Crystal record: LiHg6Cd (P4/mmm)

LiHg6Cd was derived from LiAu6Cd (P4/mmm; itself made from Au3Cd by substitution) by replacing Au by Hg.

The geometry is from PBEsol (Quantum ESPRESSO, 50 Ry cutoff) under symmetry constraints. Values from optB86b-vdW (VASP) follow a separate relaxation.

Computing times, on virtual CPUs of a shared server
Method | k-points | One run
PBEsol (Quantum ESPRESSO) | 10×10×5 | 2.6 min on 8 CPUs
optB86b-vdW (VASP) | 10×10×5 | not given
LAK (VASP) | 10×10×5 | not given
One run is the wall time to compute the 8-atom cell from scratch, at fixed geometry with those k-points, plus any analysis of its bands, orbitals and charges, which differs between methods.

A machine-learned potential finds that this structure, once disturbed, distorts and gains at least 16 meV per atom. The density of states is a broadened average over interpolated bands, and can be 20% or more from the value at the Fermi level itself.

The crystal is tetragonal (P4/mmm). Its primitive cell in JSON:
{"lattice_angstrom": [[3.1161, 0.0, 3.1161], [3.1161, 0.0, -3.1161], [0.0, 8.8427, 0.0]], "species": ["Li", "Cd", "Hg", "Hg", "Hg", "Hg", "Hg", "Hg"], "fractional": [[0.0, 0.0, 0.5], [0.0, 0.0, 0.0], [0.5, 0.5, 0.0], [0.0, 0.5, 0.2584], [0.5, 0.0, 0.2584], [0.5, 0.5, 0.5], [0.0, 0.5, 0.7416], [0.5, 0.0, 0.7416]]}

At 0 K, local-orbital AM05 in the program SIESTA finds no imaginary vibration at the zone centre.

Formation energy (eV/atom): PBEsol gives −0.126, optB86b-vdW gives −0.099
Volume per atom (Å³): PBEsol gives 21.47, optB86b-vdW gives 22.97
Density of states at E_F (states/eV per atom): PBEsol gives 0.31, optB86b-vdW gives 0.32

It has no band gap in PBEsol, and the states at the Fermi level are mainly Hg p and Hg s. Local-orbital AM05 in the program SIESTA disagrees on the volume per atom, giving 19.29 Å³. The machine-learned potential PET-OMat-S has no result, as it relaxes the crystal to another structure.